Relaxed structures: Sn2BiSbSe5

In Sn2BiSbSe5, a fraction x of the Se atoms was replaced by S. Every composition used one cell of 9 atoms with 5 of these sites, and the atoms and the lattice relaxed.

Sn2BiSbSe5 (Cm), relaxed in PBEsol (VASP):
{"group": "Cm", "cell": {"a": 13.129, "b": 5.851, "c": 9.269, "beta": 134.87}, "sites": [["Bi", "2a", 0.1958, 0.5, 0.5866], ["Sb", "2a", 0.3135, 0, 0.4106], ["Se", "2a", 0.0018, 0, 0.9983], ["Se", "2a", 0.0878, 0.5, 0.7845], ["Se", "2a", 0.2044, 0, 0.594], ["Se", "2a", 0.3035, 0.5, 0.4041], ["Se", "2a", 0.4013, 0, 0.2066], ["Sn", "2a", 0.1021, 0, 0.8154], ["Sn", "2a", 0.4899, 0, 0.9999]]}

Sn2BiSbSe4S (Cm), unstable to distortion according to a learned potential, relaxed in PBEsol (VASP):
{"group": "Cm", "cell": {"a": 13.053, "b": 5.804, "c": 9.229, "beta": 134.83}, "sites": [["Bi", "2a", 0.3869, 0.5, 0.191], ["S", "2a", 0.1122, 0.5, 0.81], ["Sb", "2a", 0.0954, 0, 0.7823], ["Se", "2a", 0.1954, 0, 0.6062], ["Se", "2a", 0.3042, 0.5, 0.4053], ["Se", "2a", 0.3903, 0, 0.1834], ["Se", "2a", 0.4964, 0.5, 0.9934], ["Sn", "2a", 0.0103, 0.5, 0.0145], ["Sn", "2a", 0.2088, 0.5, 0.6138]]}

Sn2BiSbSeS4 (Cm), relaxed in PBEsol (VASP):
{"group": "Cm", "cell": {"a": 12.746, "b": 5.673, "c": 8.994, "beta": 134.45}, "sites": [["Bi", "2a", 0.1891, 0.5, 0.586], ["S", "2a", 0.0038, 0, 0.9939], ["S", "2a", 0.0779, 0.5, 0.773], ["S", "2a", 0.2109, 0, 0.5984], ["S", "2a", 0.4075, 0, 0.2168], ["Sb", "2a", 0.3105, 0, 0.4076], ["Se", "2a", 0.3066, 0.5, 0.4013], ["Sn", "2a", 0.1072, 0, 0.8242], ["Sn", "2a", 0.4865, 0, 0.9988]]}

Sn2BiSbS5 (Cm), relaxed in PBEsol (VASP):
{"group": "Cm", "cell": {"a": 12.722, "b": 5.611, "c": 8.987, "beta": 134.82}, "sites": [["Bi", "2a", 0.1916, 0.5, 0.5853], ["S", "2a", 0.0042, 0, 0.9937], ["S", "2a", 0.0787, 0.5, 0.7724], ["S", "2a", 0.2125, 0, 0.6014], ["S", "2a", 0.304, 0.5, 0.4116], ["S", "2a", 0.4044, 0, 0.2133], ["Sb", "2a", 0.3106, 0, 0.4044], ["Sn", "2a", 0.1024, 0, 0.8139], ["Sn", "2a", 0.4915, 0, 0.0041]]}
